Crystal record: KLi2SbS4 (I-42m)

KLi2SbS4 was derived from KNa2AsS4 (I-42m) by replacing Na by Li, then replacing As by Sb.

Our DFT code relaxed the cell in r2SCAN, with our DFT code's soft PAW datasets, plane waves to 500 eV, Gaussian smearing of 0.02 eV. A copy was also relaxed with the hybrid HSE06 (our DFT code), PBEsol (our DFT code) and the machine-learned potential SevenNet-0.

Computing times, on virtual CPUs of a shared Intel Xeon server
Method | k-points | One run
r2SCAN (our DFT code) | 6×6×6 | 2.1 min on 1 CPU
PBEsol (our DFT code) | 6×6×6 | 80 s on 1 CPU
r2SCAN+D4 (our DFT code) | 6×6×6 | 76 s on 1 CPU
DD-RSH-CAM (VASP) | 3×3×3 | not given
HSE06 (our DFT code) | 3×3×3 | 1.7 min on 1 CPU
SevenNet-0 | n/a | under 1 s on 1 CPU
One run is the wall time to compute the 8-atom cell from scratch, at fixed geometry with those k-points, plus any analysis of its bands, orbitals and charges, which differs between methods. One run of DD-RSH-CAM (VASP) leaves out the run for its permittivity. Semilocal runs correct the energies, forces and stresses of HSE06 (our DFT code) for a coarse k-mesh, and a single run's time leaves them out.

Spin-orbit coupling is left out of the properties listed below, though the crystal holds Sb. The formation energy's elemental references include the S8 molecule. The HSE06 k-mesh is coarse, which can put its gap about 0.05 eV off.

Tetragonal, I-42m (No. 121), with a = 6.724 Å, c = 8.496 Å
Li 4d (0, 1/2, 1/4)
S 8i (0.201, 0.201, 0.340)
K 2a (0, 0, 0)
Sb 2b (0, 0, 1/2)

K has 8 S at 3.15 to 3.47 Å; Li has 4 S at 2.54 Å; Sb has 4 S at 2.34 Å.

Band gap (eV): r2SCAN gives 2.57, HSE06 gives 3.40, PBEsol gives 1.99
Formation energy (eV/atom): r2SCAN gives −1.049, HSE06 gives −0.973, PBEsol gives −0.888, SevenNet-0 gives −0.867
Volume per atom (Å³): r2SCAN gives 24.01, HSE06 gives 24.20, PBEsol gives 23.27, SevenNet-0 gives 24.63
Mean static permittivity: r2SCAN gives 7.3, PBEsol gives 8.0
Bulk modulus (GPa): HSE06 gives 26, PBEsol gives 27, SevenNet-0 gives 21
Harmonic-mean electron mass (m_e): r2SCAN gives 0.706, HSE06 gives 0.663, PBEsol gives 0.632

In r2SCAN the gap is direct; the valence edge is mainly S p; the conduction edge is mainly S p and Sb s. AK13 in the program VASP disagrees on the harmonic-mean electron mass, giving 1.576 m_e. The hybrid DD-RSH-CAM in the program VASP disagrees on the band gap, giving 4.28 eV.

At 0 K, r2SCAN finds no imaginary vibration at the zone centre.